Mg3Hg3Se5Te (P3m1)

Mg3Hg3Se5Te was built from Cd3Hg3Se5Te (P3m1; itself made from CdSe by substitution) by replacing Cd by Mg.

How was it computed?
We optimised the atoms and lattice with plane-wave PBEsol in VASP, keeping the symmetry. We then ran the hybrid r2SCAN0 (VASP) on the result. For comparison we relaxed it with the machine-learned potential MACE-MPA-0.

Computing times, on virtual CPUs of a shared Intel Xeon server
Method | k-points | One run
PBEsol (VASP) | 6×6×1 | 86 s on 1 CPU
r2SCAN (VASP) | 6×6×1 | 3.3 min on 2 CPUs
r2SCAN0 (VASP) | 4×4×1 | 6.9 min on 4 CPUs
MACE-MPA-0 | n/a | under 1 s on 1 CPU
One run is the wall time to compute the 12-atom cell from scratch, at fixed geometry with those k-points, plus any analysis of its bands, orbitals and charges, which differs between methods.

Spin-orbit coupling is left out of the properties listed below, though the crystal holds Hg and Te. r2SCAN0 is a global hybrid on r2SCAN. r2SCAN0 typically makes a semiconductor's gap 0.7 eV too wide.

Where are the atoms?
The crystal is trigonal (P3m1). Its primitive cell in POSCAR format:
Mg3Hg3Se5Te
1.0
4.3348 0 0
-2.1674 3.7541 0
0 0 21.0541
Se Mg Te Hg
5 3 1 3
Direct
0.3333 0.6667 0.0397
0.6667 0.3333 0.2088
0 0 0.3648
0.3333 0.6667 0.5346
0 0 0.8831
0 0 0.0062
0.6667 0.3333 0.3314
0.6667 0.3333 0.8485
0.6667 0.3333 0.715
0.3333 0.6667 0.1668
0 0 0.4917
0.3333 0.6667 0.6593

What does the calculation predict?
Property | PBEsol | r2SCAN0 | MACE-MPA-0
Band gap (eV) | 0.00 | 0.98 | n/a
Formation energy (eV/atom) | −0.661 | n/a | −0.693
Volume per atom (Å³) | 28.55 | n/a | 30.09
Bulk modulus (GPa) | 47 | n/a | 40
Shear modulus (GPa) | 14 | n/a | 14
Debye temperature from elasticity (K) | 168 | n/a | 173
Highest TO phonon at Γ (cm⁻¹) | 292 | n/a | 275

It has no band gap in PBEsol.

What is known of its stability?
At 0 K, PBEsol finds no imaginary vibration at the zone centre.